Hexagonal BaCrSi3O9 from first principles

The starting structure is that of BaZrSi3O9 (P-6c2), with Zr replaced by Cr.

VASP relaxed the atoms and the lattice in PBE+U, with PBE PAW potentials (O, Si, Cr_pv, Ba_sv_GW), a 520 eV cutoff, Gaussian smearing of 0.05 eV, U = 3.7 eV on Cr d and 4×4×2 k-points along the computed cell's own vectors. r2SCAN was run once at that geometry, with no U, from the same starting spins. Its potential for Cr has the 3p shell in the core. The spins are collinear and spin–orbit coupling is left out, so no moment has an orbital part. An atom's moment is the part within a sphere round it, so the atoms' moments needn't add up to the cell's. In a test, such moments on V to Ni lay typically 0.2 to 0.4 μB from measured ordered moments. In a test, a search of spin orders like the one below ended with antiparallel spins for three in four known antiferromagnets, and with parallel ones for seven in eight ferromagnets.

Computing times, on virtual CPUs of a shared Intel Xeon server
Method | k-points | Work | Runs | Total CPU time
PBE+U (VASP) | 4×4×2 | 1 cell of 28 atoms, relaxed | 7 | 2 h
r2SCAN (VASP) | 4×4×2 | 1 cell of 28 atoms, fixed geometry | 1 | 58 min
A total includes any relaxation, mostly from another method's geometry, and further runs for band edges, spin states, other properties or references, whose cells and meshes can differ.

The PBE+U formation energy is against the pure elements, each relaxed by the same method but with no U on Cr. It includes the fitted corrections of Wang et al. (2021) that the Materials Project uses: −0.687 eV for each O and −1.999 eV for each Cr. In a test on known compounds, such values lay typically 0.05 eV per atom from measured enthalpies, and over 0.18 in one case of ten. It doesn't show whether the crystal is stable against other compounds.

The crystal is hexagonal (P-6c2). Its 28-atom cell in JSON:
{"lattice_angstrom": [[6.6793, 0.0, 0.0], [-3.3396, 5.7844, 0.0], [0.0, 0.0, 9.791]], "species": ["O", "O", "O", "O", "O", "O", "O", "O", "O", "O", "O", "O", "O", "O", "O", "O", "O", "O", "Si", "Si", "Si", "Si", "Si", "Si", "Cr", "Cr", "Ba", "Ba"], "fractional": [[0.8997, 0.5762, 0.112], [0.4238, 0.3235, 0.112], [0.8997, 0.5762, 0.388], [0.8997, 0.3235, 0.612], [0.6765, 0.1003, 0.112], [0.4238, 0.3235, 0.388], [0.4238, 0.1003, 0.612], [0.8997, 0.3235, 0.888], [0.6765, 0.1003, 0.388], [0.4238, 0.1003, 0.888], [0.6765, 0.5762, 0.612], [0.6765, 0.5762, 0.888], [0.1427, 0.409, 0.25], [0.591, 0.7337, 0.25], [0.1427, 0.7337, 0.75], [0.2663, 0.8573, 0.25], [0.591, 0.8573, 0.75], [0.2663, 0.409, 0.75], [0.4105, 0.4517, 0.25], [0.5483, 0.9588, 0.25], [0.4105, 0.9588, 0.75], [0.0412, 0.5895, 0.25], [0.5483, 0.5895, 0.75], [0.0412, 0.4517, 0.75], [0.6667, 0.3333, 0.0], [0.6667, 0.3333, 0.5], [0.0, 0.0, 0.0], [0.0, 0.0, 0.5]]}

Spin moments in μB, in the same order of atoms:
PBE+U: −0.01 −0.01 0.01 0.01 −0.01 0.01 0.01 −0.01 0.01 −0.01 0.01 −0.01 0.00 0.00 0.00 0.00 0.00 0.00 0.00 0.00 0.00 0.00 0.00 0.00 2.07 −2.07 0.00 0.00
r2SCAN: 0.01 0.01 −0.01 −0.01 0.01 −0.01 −0.01 0.01 −0.01 0.01 −0.01 0.01 0.00 0.00 0.00 0.00 0.00 0.00 0.00 0.00 0.00 0.00 0.00 0.00 −2.02 2.02 0.00 0.00

Net spin moment of the 28-atom cell: PBE+U gives 0.00 μB, r2SCAN gives 0.02 μB
Formation energy: PBE+U gives −3.045 eV/atom
Volume: PBE+U gives 13.51 Å³ per atom

In PBE+U the state given has antiparallel spins that cancel, and a gap at the computed k-points. Its spins started with sizes of 4 μB on Cr. The crystal was first relaxed from a start with parallel spins, and one other pattern of signs was then tried at that geometry. That lay 175 meV per atom of Cr below the first state, so it was relaxed in its turn and is the one given. The first had parallel spins, with a net moment of 4.00 μB for this cell. An order that wasn't tried may lie lower. The relaxation kept the symmetry of the atoms and their starting spins. Any distortions of under 0.02 Å were then averaged out.